Computed properties of Ba4SrCdN2Bi2 (Cmmm)

Ba4SrCdN2Bi2 was modelled from Ba2SrNBi (P4/mmm) by replacing 50% of the Sr by Ca in an ordered pattern, then replacing Ca by Cd.

How was it computed?
The geometry is from r2SCAN (VASP, 520 eV cutoff) under symmetry constraints. Values from the hybrid HSE06 (VASP), PBEsol (VASP) and the machine-learned potential SevenNet-0 follow a separate relaxation.

Computing times, on virtual CPUs of a shared Intel Xeon server
Method | k-points | One run
r2SCAN (VASP) | 4×4×5 | 8.6 min on 2 CPUs
PBEsol (VASP) | 4×4×5 | 3.4 min on 2 CPUs
LAK (VASP) | 4×4×5 | 7.8 min on 2 CPUs
HSE12 (VASP) | 2×2×3 | 2.8 min on 12 CPUs
HSE06 (VASP) | 2×2×3 | 5.9 min on 16 CPUs
SevenNet-0 | n/a | under 1 s on 1 CPU
One run is the wall time to compute the 10-atom cell from scratch, at fixed geometry with those k-points, plus any analysis of its bands, orbitals and charges, which differs between methods. Semilocal runs correct the energies, forces and stresses of HSE06 (VASP) for a coarse k-mesh, and a single run's time leaves them out.

Spin-orbit coupling is left out of the properties listed below, though the crystal holds Bi. The HSE06 k-mesh is coarse, which can put its gap about 0.1 eV off.

Where are the atoms?
The crystal is orthorhombic, Cmmm (No. 65), with a = 9.580 Å, b = 11.466 Å, c = 5.634 Å. Its sites are N 4g (0.224, 0, 0); Cd 2a (0, 0, 0); Sr 2b (0, 1/2, 0); Ba 4e (1/4, 1/4, 0), 4h (0.221, 0, 1/2); Bi 4j (0, 0.2816, 1/2).

What is known of its stability?
At 0 K, PBEsol finds no imaginary vibration at the zone centre.

What does the calculation predict?
Band gap (eV): r2SCAN gives 0.19, HSE06 gives 0.37, PBEsol gives 0.00
Formation energy (eV/atom): r2SCAN gives −0.898, HSE06 gives −0.776, PBEsol gives −0.771, SevenNet-0 gives −0.729
Volume per atom (Å³): r2SCAN gives 30.94, HSE06 gives 30.75, PBEsol gives 29.72, SevenNet-0 gives 31.89
Bulk modulus (GPa): r2SCAN gives 43, PBEsol gives 44, SevenNet-0 gives 40
Shear modulus (GPa): r2SCAN gives 31, PBEsol gives 31, SevenNet-0 gives 19
Debye temperature from elasticity (K): r2SCAN gives 229, PBEsol gives 230, SevenNet-0 gives 181
Highest TO phonon at Γ (cm⁻¹): PBEsol gives 438, SevenNet-0 gives 440

The r2SCAN gap is so narrow that the bands may be crossed or inverted.